Computed properties of Nb2Ni2SiGe (Imma)

This crystal was modelled from NbNiSi (P4/nmm) by replacing 50% of the Si by Ge in an ordered pattern.

r2SCAN: meta-GGA DFT (our DFT code), gave the structure
HSE06: hybrid DFT (our DFT code), relaxed for itself
PBEsol: plane-wave DFT (our DFT code), relaxed for itself

Computing times, on virtual CPUs of a shared AMD EPYC server
Method | k-points | One run
r2SCAN (our DFT code) | 6×6×6 | 75 s on 1 CPU
r2SCAN (VASP) | 6×6×6 | not given
PBEsol (our DFT code) | 6×6×6 | 64 s on 1 CPU
r2SCAN (our DFT code, second run) | 6×6×6 | 2.8 min on 2 CPUs
TM (VASP) | 6×6×6 | not given
HSE06 (our DFT code) | 6×6×6 | 84 s on 8 CPUs
One run is the wall time to compute the 12-atom cell from scratch, at fixed geometry with those k-points, plus any analysis of its bands, orbitals and charges, which differs between methods.

The properties listed below are for a state with no moment on Ni. HSE06 tends to make a metal's bands too wide and its moments too large, so a GGA is often nearer to measurement. The density of states is a broadened average over interpolated bands, and can be 20% or more from the value at the Fermi level itself. A review of the runs doubts the density of states from HSE06 (our DFT code), as the k-mesh, or the interpolation on it, may be too coarse.

data_Nb2Ni2SiGe
_symmetry_space_group_name_H-M 'Imma'
_symmetry_Int_Tables_number 74
_cell_length_a 5.069
_cell_length_b 5.078
_cell_length_c 12.928
_cell_angle_alpha 90
_cell_angle_beta 90
_cell_angle_gamma 90
loop_
_atom_site_label
_atom_site_fract_x
_atom_site_fract_y
_atom_site_fract_z
Ge1 0 0.25 0.3669
Si1 0 0.75 0.1367
Ni1 0.25 0.0046 0.75
Nb1 0 0.25 0.5733
Nb2 0 0.25 0.0681

Formation energy (eV/atom): r2SCAN gives −0.601, HSE06 gives −0.634, PBEsol gives −0.639
Volume per atom (Å³): r2SCAN gives 13.87, HSE06 gives 13.75, PBEsol gives 13.68
Bulk modulus (GPa): HSE06 gives 213, PBEsol gives 212
Density of states within 0.4 eV of E_F (states/eV per atom): r2SCAN gives 0.68, HSE06 gives 0.55, PBEsol gives 0.70
Shear modulus (GPa): HSE06 gives 88, PBEsol gives 97
Debye temperature from elasticity (K): HSE06 gives 457, PBEsol gives 480

It has no band gap in r2SCAN, and the states at the Fermi level are mainly Ni d and Nb d. It has none in HSE06 either.

At 0 K, r2SCAN finds no imaginary vibration at the zone centre. Its r2SCAN energy of mixing from NbNiSi and NbNiGe in the P4/nmm structure is +3 meV/atom.